Orthorhombic Pb3CdSn2Te3Se3 from first principles

This crystal was built from Pb3CdSn2S6 (Cmmm; itself made from PbS by substitution) by replacing S by Te, then replacing 50% of the Te by Se in an ordered pattern.

How was it computed?
VASP relaxed the cell in PBEsol, with PBE PAW potentials (Se, Cd, Sn_d, Te, Pb_d), a 450 eV cutoff, Gaussian smearing of 0.1 eV. A copy was also relaxed with the machine-learned potential PET-OMat-S.

Computing times, on virtual CPUs of a shared server
Method | k-points | One run
PBEsol (VASP) | 5×5×5 | 3.1 min on 4 CPUs
r2SCAN (VASP) | 5×5×5 | 4.9 min on 4 CPUs
PET-OMat-S | n/a | under 1 s on 1 CPU
One run is the wall time to compute the 12-atom cell from scratch, at fixed geometry with those k-points, plus any analysis of its bands, orbitals and charges, which differs between methods.

A machine-learned potential finds that this structure, once disturbed, distorts and gains at least 10 meV per atom. The density of states is a broadened average over interpolated bands, and can be 20% or more from the value at the Fermi level itself.

Where are the atoms?
The crystal is orthorhombic (Amm2). Its primitive cell in POSCAR format:
Pb3CdSn2Te3Se3
1.0
-9.1829 0 3.1118
9.1829 0 3.1118
0 6.1555 0
Te Se Cd Sn Pb
3 3 1 2 3
Direct
0.4959 0.5041 0.5
0.8302 0.1698 0.5
0.6563 0.3437 0
0.1703 0.8297 0.5
0.3411 0.6589 0
0.0033 0.9967 0
0.4933 0.5067 0
0.6635 0.3365 0.5
0.3288 0.6712 0.5
0.8426 0.1574 0
0.1675 0.8325 0
0.0073 0.9927 0.5

What is known of its stability?
At 0 K, PET-OMat-S finds it unstable, with imaginary vibration at the zone centre (down to 67i cm⁻¹).

What does the calculation predict?
Property | Method and value
Formation energy (eV/atom) | PBEsol gives −0.377, PET-OMat-S gives −0.403
Volume per atom (Å³) | PBEsol gives 29.32, PET-OMat-S gives 31.03
Density of states within 0.4 eV of E_F (states/eV per atom) | PBEsol gives 0.11

It has no band gap in PBEsol.